Crystal record: Pt4P7Sb (R3)

Pt4P7Sb was built from Pt4Bi7Sb (R3; itself made from PtBi2 by substitution) by replacing Bi by P.

How was it computed?
The geometry is from PBEsol (VASP, 450 eV cutoff) under symmetry constraints. Values from the machine-learned potential MACE-MPA-0 follow a separate relaxation.

Computing times, on virtual CPUs of a shared server
Method | k-points | One run
PBEsol (VASP) | 5×5×5 | 2.5 min on 1 CPU
MACE-MPA-0 | n/a | under 1 s on 1 CPU
One run is the wall time to compute the 12-atom cell from scratch, at fixed geometry with those k-points, plus any analysis of its bands, orbitals and charges, which differs between methods.

Spin-orbit coupling is left out of the properties listed below, though the crystal holds Pt. The formation energy's elemental references include orthorhombic P. In PBEsol, the valence edge lies off the points of symmetry and was only roughly located, which at times puts the hole mass 10% or more off.

What does the calculation predict?
Property | PBEsol | MACE-MPA-0
Band gap (eV) | 0.68 | n/a
Formation energy (eV/atom) | −0.668 | −0.576
Volume per atom (Å³) | 16.27 | 16.82
Bulk modulus (GPa) | n/a | 172
Harmonic-mean electron mass (m_e) | 0.208 | n/a
Harmonic-mean hole mass (m_e) | 0.21 | n/a

In PBEsol the gap is indirect; the valence edge is mainly P p and Pt p; the conduction edge is mainly Pt d and P s.

What is known of its stability?
At 0 K, MACE-MPA-0 finds no imaginary vibration at the zone centre.

Where are the atoms?
The crystal is trigonal (R3). Its primitive cell in extended XYZ format, in Å:
12
Lattice="4.1429 -2.3919 3.2832 0 4.7838 3.2832 -4.1429 -2.3919 3.2832" pbc="T T T"
Sb 0 0 1.18
Pt -1.983 1.146 8.232
Pt 0 0 4.911
Pt -0.001 -2.291 8.232
Pt 1.984 1.144 8.232
P 1.15 -1.718 6.192
P 0.913 1.855 6.192
P -2.063 -0.137 6.192
P -1.183 1.735 3.657
P 0 0 8.616
P -0.911 -1.892 3.657
P 2.094 0.157 3.657